Relaxed structures: Pt2Ni3Ge2Si3

In Pt2Ni3Ge2Si3, every Ni atom was replaced by Co or Pd. Each began in the structure of Pt2Ni3Ge2Si3, and the atoms and the lattice relaxed within its symmetry.

Pt2Ni3Ge2Si3 (P3m1), unstable to distortion according to a learned potential, relaxed in PBEsol (VASP):
{"group": "P3m1", "cell": {"a": 3.659, "c": 12.951}, "sites": [["Ge", "1a", 0, 0, 0.8588], ["Ge", "1c", "2/3", "1/3", 0.1563], ["Ni", "1b", "1/3", "2/3", 0.2395], ["Ni", "1c", "2/3", "1/3", 0.5423], ["Ni", "1c", "2/3", "1/3", 0.9642], ["Pt", "1a", 0, 0, 0.6544], ["Pt", "1c", "2/3", "1/3", 0.3539], ["Si", "1a", 0, 0, 0.0492], ["Si", "1a", 0, 0, 0.4531], ["Si", "1b", "1/3", "2/3", 0.7283]]}

Pt2Pd3Ge2Si3 (P3m1), held on the lattice of Pt2Ni3Ge2Si3, relaxed in PBEsol (VASP):
{"group": "P3m1", "cell": {"a": 3.659, "c": 12.951}, "sites": [["Ge", "1a", 0, 0, 0.8554], ["Ge", "1c", "2/3", "1/3", 0.151], ["Pd", "1b", "1/3", "2/3", 0.2352], ["Pd", "1c", "2/3", "1/3", 0.5487], ["Pd", "1c", "2/3", "1/3", 0.9552], ["Pt", "1a", 0, 0, 0.6663], ["Pt", "1c", "2/3", "1/3", 0.3543], ["Si", "1a", 0, 0, 0.0527], ["Si", "1a", 0, 0, 0.4465], ["Si", "1b", "1/3", "2/3", 0.7346]]}
